Crystal record: Fe2ZrTi3O10 (Cm)

This crystal was built from FeTi2O5 (Cmcm) by replacing 25% of the Ti by Zr in an ordered pattern.

The DFT code relaxed the cell in r2SCAN, with the DFT code's soft PAW datasets, plane waves to 500 eV, Gaussian smearing of 0.02 eV. A copy was also relaxed with the hybrid HSE06.

Computing times, on virtual CPUs of a shared AMD EPYC server
Method | k-points | One run
r2SCAN | 7×7×3 | 2.7 min on 2 CPUs
r2SCAN+rVV10 | 7×7×3 | 85 s on 2 CPUs
HSE03 | 4×4×2 | 2.5 min on 2 CPUs
HSE06 | 4×4×2 | 3 min on 2 CPUs
PBEsol+DMFT (w2dynamics) | 10×10×4 | not given
One run is the wall time to compute the 16-atom cell from scratch, at fixed geometry with those k-points, plus any analysis of its bands, orbitals and charges, which differs between methods. Semilocal runs correct the energies, forces and stresses of HSE03 and HSE06 for a coarse k-mesh, and a single run's time leaves them out. DMFT's k-points and times are for primitive cells, which can have fewer atoms, and one run covers its bands and all the iterations of its loop.

The HSE06 k-mesh is coarse, which can put its gap about 0.05 eV off. Bulk Fe2ZrTi3O10 was computed with parallel spins. At its relaxed geometry under PBEsol, one antiparallel start ends within 15 meV per magnetic atom, so the true order is left open.

data_Fe2ZrTi3O10
_symmetry_space_group_name_H-M 'Cm'
_symmetry_Int_Tables_number 8
_cell_length_a 9.879
_cell_length_b 3.826
_cell_length_c 10.176
_cell_angle_alpha 90
_cell_angle_beta 91.58
_cell_angle_gamma 90
loop_
_atom_site_label
_atom_site_fract_x
_atom_site_fract_y
_atom_site_fract_z
O1 0.7864 0 0.7521
O2 0.2155 0 0.2414
O3 0.0441 0 0.8855
O4 0.9611 0 0.1097
O5 0.9372 0 0.3895
O6 0.0409 0 0.6195
O7 0.3153 0 0.9396
O8 0.6905 0 0.0544
O9 0.6902 0 0.4471
O10 0.3152 0 0.5715
Zr1 0.1334 0 0.4309
Ti1 0.8626 0 0.574
Ti2 0.8655 0 0.9321
Ti3 0.139 0 0.0605
Fe1 0.1911 0 0.7547
Fe2 0.812 0 0.2375

At 0 K, PBEsol in a DFT program finds no imaginary vibration at the zone centre. Its r2SCAN energy of mixing from FeTi2O5 and FeZr2O5 in the Cmcm structure is +15 meV/atom.

Property | Method and value
Band gap (eV) | r2SCAN gives 0.49, HSE06 gives 2.09
Formation energy (eV/atom) | r2SCAN gives −2.874, HSE06 gives −2.869
Spin moment per atom (μB) | r2SCAN gives 0.50, HSE06 gives 0.50
Volume per atom (Å³) | r2SCAN gives 12.02, HSE06 gives 12.01

In r2SCAN the valence edge is mainly Fe d; the conduction edge is mainly Ti d. Dynamical mean-field theory (PBEsol+DMFT in w2dynamics; U = 7.2 eV and J = 0.82 eV on Fe d; a static U of 8 eV on O p) describes the paramagnet at 600 K. Such results depend on U and J, and a gap is typically 0.6 eV off. The paramagnet is an insulator, whose states are 89% Fe d just below the gap and 5% just above. It has a gap of about 1.1 eV and unscreened d moments of up to 3.8 μB.